Relaxed structures: Mg3TiRh4

In Mg3TiRh4, every Mg atom was replaced by Al or Cd. Each began in the structure of Mg3TiRh4, and the atoms and the lattice relaxed within its symmetry.

Mg3TiRh4 (P4/mmm), relaxed in AM05 (VASP):
{"group": "P4/mmm", "cell": {"a": 4.322, "c": 6.187}, "sites": [["Mg", "1a", 0, 0, 0], ["Mg", "1b", 0, 0, 0.5], ["Mg", "1c", 0.5, 0.5, 0], ["Rh", "4i", 0, 0.5, 0.2581], ["Ti", "1d", 0.5, 0.5, 0.5]]}

Mg3TiRh4 (P4/mmm), relaxed in TM (VASP):
{"group": "P4/mmm", "cell": {"a": 4.334, "c": 6.187}, "sites": [["Mg", "1a", 0, 0, 0], ["Mg", "1b", 0, 0, 0.5], ["Mg", "1c", 0.5, 0.5, 0], ["Rh", "4i", 0, 0.5, 0.2562], ["Ti", "1d", 0.5, 0.5, 0.5]]}

Mg3TiRh4 (P4/mmm), relaxed in r2SCAN+D3(BJ)-ATM (our DFT code):
{"group": "P4/mmm", "cell": {"a": 4.327, "c": 6.179}, "sites": [["Mg", "1a", 0, 0, 0], ["Mg", "1b", 0, 0, 0.5], ["Mg", "1c", 0.5, 0.5, 0], ["Rh", "4i", 0, 0.5, 0.2568], ["Ti", "1d", 0.5, 0.5, 0.5]]}

Al3TiRh4 (P4/mmm), relaxed in r2SCAN+D3(BJ)-ATM (our DFT code):
{"group": "P4/mmm", "cell": {"a": 4.238, "c": 6.021}, "sites": [["Al", "1a", 0, 0, 0], ["Al", "1b", 0, 0, 0.5], ["Al", "1c", 0.5, 0.5, 0], ["Rh", "4i", 0, 0.5, 0.2469], ["Ti", "1d", 0.5, 0.5, 0.5]]}

Cd3TiRh4 (P4/mmm), relaxed in PBEsol (our DFT code):
{"group": "P4/mmm", "cell": {"a": 4.394, "c": 6.407}, "sites": [["Cd", "1a", 0, 0, 0], ["Cd", "1b", 0, 0, 0.5], ["Cd", "1c", 0.5, 0.5, 0], ["Rh", "4i", 0, 0.5, 0.2622], ["Ti", "1d", 0.5, 0.5, 0.5]]}

Cd3TiRh4 (P4/mmm), relaxed in AM05 (VASP):
{"group": "P4/mmm", "cell": {"a": 4.395, "c": 6.417}, "sites": [["Cd", "1a", 0, 0, 0], ["Cd", "1b", 0, 0, 0.5], ["Cd", "1c", 0.5, 0.5, 0], ["Rh", "4i", 0, 0.5, 0.2627], ["Ti", "1d", 0.5, 0.5, 0.5]]}

Cd3TiRh4 (P4/mmm), relaxed in TM (VASP):
{"group": "P4/mmm", "cell": {"a": 4.422, "c": 6.426}, "sites": [["Cd", "1a", 0, 0, 0], ["Cd", "1b", 0, 0, 0.5], ["Cd", "1c", 0.5, 0.5, 0], ["Rh", "4i", 0, 0.5, 0.2615], ["Ti", "1d", 0.5, 0.5, 0.5]]}

Cd3TiRh4 (P4/mmm), relaxed in r2SCAN+D3(BJ)-ATM (our DFT code):
{"group": "P4/mmm", "cell": {"a": 4.414, "c": 6.423}, "sites": [["Cd", "1a", 0, 0, 0], ["Cd", "1b", 0, 0, 0.5], ["Cd", "1c", 0.5, 0.5, 0], ["Rh", "4i", 0, 0.5, 0.2626], ["Ti", "1d", 0.5, 0.5, 0.5]]}

Cd3TiRh4 (P4/mmm), relaxed in HSE06 (our DFT code):
{"group": "P4/mmm", "cell": {"a": 4.423, "c": 6.429}, "sites": [["Cd", "1a", 0, 0, 0], ["Cd", "1b", 0, 0, 0.5], ["Cd", "1c", 0.5, 0.5, 0], ["Rh", "4i", 0, 0.5, 0.2647], ["Ti", "1d", 0.5, 0.5, 0.5]]}

Al3TiRh4 (P4/mmm), held on the lattice of Mg3TiRh4, relaxed in r2SCAN (our DFT code):
{"group": "P4/mmm", "cell": {"a": 4.339, "c": 6.202}, "sites": [["Al", "1a", 0, 0, 0], ["Al", "1b", 0, 0, 0.5], ["Al", "1c", 0.5, 0.5, 0], ["Rh", "4i", 0, 0.5, 0.2471], ["Ti", "1d", 0.5, 0.5, 0.5]]}

Al3TiRh4 (P4/mmm), held on the lattice of Mg3TiRh4, relaxed in PBEsol (our DFT code):
{"group": "P4/mmm", "cell": {"a": 4.321, "c": 6.185}, "sites": [["Al", "1a", 0, 0, 0], ["Al", "1b", 0, 0, 0.5], ["Al", "1c", 0.5, 0.5, 0], ["Rh", "4i", 0, 0.5, 0.2473], ["Ti", "1d", 0.5, 0.5, 0.5]]}

Al3TiRh4 (P4/mmm), held on the lattice of Mg3TiRh4, relaxed in r2SCAN+D3(BJ)-ATM (our DFT code):
{"group": "P4/mmm", "cell": {"a": 4.327, "c": 6.179}, "sites": [["Al", "1a", 0, 0, 0], ["Al", "1b", 0, 0, 0.5], ["Al", "1c", 0.5, 0.5, 0], ["Rh", "4i", 0, 0.5, 0.2471], ["Ti", "1d", 0.5, 0.5, 0.5]]}
